Relaxed structures: AlBN2

One point defect at a time was put into AlBN2: B vacancy; N vacancy (next to 2 Al and 2 B); Al vacancy. The perfect cell has 32 atoms. Its lattice was held, and the atoms relaxed.

A neutral B vacancy in AlBN2 (P-4m2), 32-atom cell, spin-polarized, relaxed in r2SCAN (VASP) (doubtful: the cell, or its vacuum, may be too small for this result):
{"group": "Imm2", "cell": {"a": 5.595, "b": 5.595, "c": 16.399}, "sites": [["Al", "2a", 0, 0, 0.4284], ["Al", "2a", 0, 0, 0.928], ["Al", "2b", 0, 0.5, 0.4234], ["Al", "2b", 0, 0.5, 0.9316], ["Al", "8e", 0.2422, 0.259, 0.5702], ["B", "2a", 0, 0, 0.2076], ["B", "2a", 0, 0, 0.6984], ["B", "2b", 0, 0.5, 0.6977], ["B", "8e", 0.2457, 0.2477, 0.8041], ["N", "4c", 0.2175, 0, 0.7554], ["N", "4c", 0.2424, 0.5, 0.4953], ["N", "4c", 0.2471, 0.5, 0.7525], ["N", "4c", 0.2496, 0.5, 0.0035], ["N", "4d", 0, 0.1428, 0.1301], ["N", "4d", 0, 0.2487, 0.3543], ["N", "4d", 0, 0.252, 0.6448], ["N", "4d", 0, 0.2549, 0.8593]]}

A neutral B vacancy in AlBN2 (P-4m2), 32-atom cell, spin-polarized, relaxed in PBEsol (VASP) (doubtful: the cell, or its vacuum, may be too small for this result):
{"group": "Imm2", "cell": {"a": 5.586, "b": 5.586, "c": 16.446}, "sites": [["Al", "2a", 0, 0, 0.4282], ["Al", "2a", 0, 0, 0.9279], ["Al", "2b", 0, 0.5, 0.4231], ["Al", "2b", 0, 0.5, 0.9311], ["Al", "8e", 0.2421, 0.2585, 0.5706], ["B", "2a", 0, 0, 0.2082], ["B", "2a", 0, 0, 0.6986], ["B", "2b", 0, 0.5, 0.6982], ["B", "8e", 0.2467, 0.2473, 0.8037], ["N", "4c", 0.22, 0, 0.7554], ["N", "4c", 0.2423, 0.5, 0.4955], ["N", "4c", 0.2469, 0.5, 0.7525], ["N", "4c", 0.2496, 0.5, 0.0035], ["N", "4d", 0, 0.1405, 0.1304], ["N", "4d", 0, 0.2484, 0.3535], ["N", "4d", 0, 0.2513, 0.646], ["N", "4d", 0, 0.2544, 0.8583]]}

A neutral N vacancy (next to 2 Al and 2 B) in AlBN2 (P-4m2), 32-atom cell, spin-polarized, relaxed in r2SCAN (VASP):
{"group": "Imm2", "cell": {"a": 5.595, "b": 5.595, "c": 16.399}, "sites": [["Al", "4c", 0.2287, 0, 0.0783], ["Al", "4c", 0.2497, 0, 0.5706], ["Al", "4d", 0, 0.2503, 0.9283], ["Al", "4d", 0, 0.2518, 0.4298], ["B", "4c", 0.2462, 0, 0.3022], ["B", "4c", 0.2483, 0.5, 0.3032], ["B", "4d", 0, 0.2493, 0.696], ["B", "4d", 0, 0.2749, 0.1952], ["N", "2a", 0, 0, 0.3559], ["N", "2a", 0, 0, 0.6439], ["N", "2a", 0, 0, 0.8545], ["N", "2b", 0, 0.5, 0.1427], ["N", "2b", 0, 0.5, 0.3555], ["N", "2b", 0, 0.5, 0.645], ["N", "2b", 0, 0.5, 0.8542], ["N", "8e", 0.247, 0.2494, 0.2481], ["N", "8e", 0.2486, 0.2467, 0.0008]]}

A neutral N vacancy (next to 2 Al and 2 B) in AlBN2 (P-4m2), 32-atom cell, spin-polarized, relaxed in PBEsol (VASP):
{"group": "Imm2", "cell": {"a": 5.586, "b": 5.586, "c": 16.446}, "sites": [["Al", "4c", 0.2283, 0.5, 0.0789], ["Al", "4c", 0.2496, 0.5, 0.5709], ["Al", "4d", 0, 0.2483, 0.4295], ["Al", "4d", 0, 0.2497, 0.928], ["B", "4c", 0.2465, 0.5, 0.302], ["B", "4c", 0.2482, 0, 0.3029], ["B", "4d", 0, 0.225, 0.1959], ["B", "4d", 0, 0.2508, 0.6963], ["N", "2a", 0, 0, 0.1435], ["N", "2a", 0, 0, 0.3545], ["N", "2a", 0, 0, 0.646], ["N", "2a", 0, 0, 0.8532], ["N", "2b", 0, 0.5, 0.355], ["N", "2b", 0, 0.5, 0.6448], ["N", "2b", 0, 0.5, 0.8534], ["N", "8e", 0.2468, 0.2508, 0.2481], ["N", "8e", 0.2487, 0.2538, 0.0008]]}

A neutral Al vacancy in AlBN2 (P-4m2), 32-atom cell, spin-polarized, relaxed in r2SCAN (VASP):
{"group": "Imm2", "cell": {"a": 5.595, "b": 5.595, "c": 16.399}, "sites": [["Al", "2a", 0, 0, 0.4341], ["Al", "2a", 0, 0, 0.9238], ["Al", "2b", 0, 0.5, 0.9289], ["Al", "8e", 0.2477, 0.2512, 0.0725], ["B", "2a", 0, 0, 0.1957], ["B", "2a", 0, 0, 0.6973], ["B", "2b", 0, 0.5, 0.1984], ["B", "2b", 0, 0.5, 0.6952], ["B", "8e", 0.2494, 0.2541, 0.8027], ["N", "4c", 0.2246, 0, 0.0047], ["N", "4c", 0.246, 0.5, 0.7472], ["N", "4c", 0.2476, 0.5, 0.0014], ["N", "4c", 0.2476, 0.5, 0.2515], ["N", "4d", 0, 0.2191, 0.3488], ["N", "4d", 0, 0.2471, 0.6446], ["N", "4d", 0, 0.2541, 0.1464], ["N", "4d", 0, 0.2543, 0.8544]]}

A neutral Al vacancy in AlBN2 (P-4m2), 32-atom cell, spin-polarized, relaxed in PBEsol (VASP) (doubtful):
{"group": "Imm2", "cell": {"a": 5.586, "b": 5.586, "c": 16.446}, "sites": [["Al", "2a", 0, 0, 0.4325], ["Al", "2a", 0, 0, 0.9233], ["Al", "2b", 0, 0.5, 0.9284], ["Al", "8e", 0.2482, 0.2513, 0.0727], ["B", "2a", 0, 0, 0.1964], ["B", "2a", 0, 0, 0.6978], ["B", "2b", 0, 0.5, 0.1987], ["B", "2b", 0, 0.5, 0.6958], ["B", "8e", 0.2496, 0.2478, 0.3026], ["N", "4c", 0.2256, 0, 0.0043], ["N", "4c", 0.2472, 0.5, 0.7475], ["N", "4c", 0.2481, 0.5, 0.0011], ["N", "4c", 0.2485, 0.5, 0.2511], ["N", "4d", 0, 0.2257, 0.3485], ["N", "4d", 0, 0.2477, 0.6458], ["N", "4d", 0, 0.2537, 0.1473], ["N", "4d", 0, 0.254, 0.8533]]}
